Relaxed structures: InGa3Al2N6

The amount of C in InGa3Al2N6 was varied, by putting it in place of one N atom (site 3 of 3) in cells of 24 and 12 atoms. In each cell the atoms and the lattice relaxed.

C substituting for N (site 3 of 3) in InGa3Al2N6 (P-4m2), 16.7% C, spin-polarized, relaxed in PBEsol (VASP):
12
Lattice="3.1919 0 0 0 3.185 0 0 0 14.0962" pbc="T T T"
N 1.596 0 1.311
Ga 0 0 2.45
C 0 1.592 3.698
Al 1.596 1.592 4.952
N 1.596 0 6.011
Ga 0 0 7.145
N 0 1.592 8.278
Al 1.596 1.592 9.319
N 1.596 0 10.359
Ga 0 0 11.494
N 0 1.592 12.602
In 1.596 1.592 14.005
